Relaxed structures: AlBN2

In AlBN2, a fraction x of the Al atoms was replaced by Sc. Every composition used one cell of 8 atoms with 2 of these sites, and the atoms and the lattice relaxed.

AlBN2 (Pmc21), relaxed in AM05 (SIESTA):
{"group": "Pmc2_1", "cell": {"a": 2.821, "b": 5.018, "c": 4.575}, "sites": [["Al", "2a", 0, 0.3217, 0.4932], ["B", "2b", 0.5, 0.1512, 0.003], ["N", "2a", 0, 0.3091, 0.9064], ["N", "2b", 0.5, 0.1262, 0.3474]]}

ScAlB2N4 (Pm), unstable to distortion according to a learned potential, relaxed in PBEsol (our DFT code):
{"group": "Pm", "cell": {"a": 4.539, "b": 2.902, "c": 5.316, "beta": 90.32}, "sites": [["Al", "1a", 0.9871, 0, 0.3118], ["B", "1b", 0.0089, 0.5, 0.8569], ["B", "1b", 0.5011, 0.5, 0.1511], ["N", "1a", 0.4097, 0, 0.2955], ["N", "1a", 0.9398, 0, 0.6809], ["N", "1b", 0.3353, 0.5, 0.9047], ["N", "1b", 0.8455, 0.5, 0.1182], ["Sc", "1a", 0.4725, 0, 0.6809]]}

ScAlB2N4 (Pm), unstable to distortion according to a learned potential, relaxed in AM05 (SIESTA):
{"group": "Pm", "cell": {"a": 4.561, "b": 2.905, "c": 5.323, "beta": 90.28}, "sites": [["Al", "1a", 0.988, 0, 0.3114], ["B", "1b", 0.0082, 0.5, 0.8554], ["B", "1b", 0.5007, 0.5, 0.1523], ["N", "1a", 0.4096, 0, 0.2962], ["N", "1a", 0.9389, 0, 0.6811], ["N", "1b", 0.336, 0.5, 0.9035], ["N", "1b", 0.8457, 0.5, 0.1188], ["Sc", "1a", 0.473, 0, 0.6813]]}

ScBN2 (Pmc21), unstable to distortion according to a learned potential, relaxed in r2SCAN (our DFT code):
{"group": "Pmc2_1", "cell": {"a": 3.041, "b": 5.624, "c": 4.519}, "sites": [["B", "2b", 0.5, 0.138, 0.0093], ["N", "2a", 0, 0.3065, 0.9435], ["N", "2b", 0.5, 0.0905, 0.3361], ["Sc", "2a", 0, 0.31, 0.4611]]}
